Relaxed structures: CrSi2

In CrSi2, every Cr atom was replaced by Mo or W. Each began in the structure of CrSi2, and the atoms and the lattice relaxed within its symmetry.

CrSi2 (P6222), relaxed in MS2 (VASP):
{"group": "P6_222", "cell": {"a": 4.373, "c": 6.296}, "sites": [["Cr", "3c", 0, 0.5, "2/3"], ["Si", "6i", 0.1655, 0.3311, 0]]}

CrSi2 (P6222), relaxed in MS0 (VASP):
{"group": "P6_222", "cell": {"a": 4.381, "c": 6.298}, "sites": [["Cr", "3c", 0, 0.5, "2/3"], ["Si", "6i", 0.1653, 0.3307, 0]]}

MoSi2 (P6222), relaxed in MS0 (VASP):
{"group": "P6_222", "cell": {"a": 4.588, "c": 6.568}, "sites": [["Mo", "3c", 0, 0.5, "2/3"], ["Si", "6i", 0.1635, 0.327, 0]]}

MoSi2 (P6222), held on the lattice of CrSi2, relaxed in r2SCAN (VASP):
{"group": "P6_222", "cell": {"a": 4.366, "c": 6.316}, "sites": [["Mo", "3c", 0, 0.5, "2/3"], ["Si", "6i", 0.1636, 0.3273, 0]]}

MoSi2 (P6222), held on the lattice of CrSi2, relaxed in LDA (Quantum ESPRESSO):
{"group": "P6_222", "cell": {"a": 4.337, "c": 6.273}, "sites": [["Mo", "3c", 0, 0.5, "2/3"], ["Si", "6i", 0.1639, 0.3279, 0]]}

MoSi2 (P6222), held on the lattice of CrSi2, relaxed in MS0 (VASP):
{"group": "P6_222", "cell": {"a": 4.381, "c": 6.298}, "sites": [["Mo", "3c", 0, 0.5, "2/3"], ["Si", "6i", 0.1633, 0.3265, 0]]}
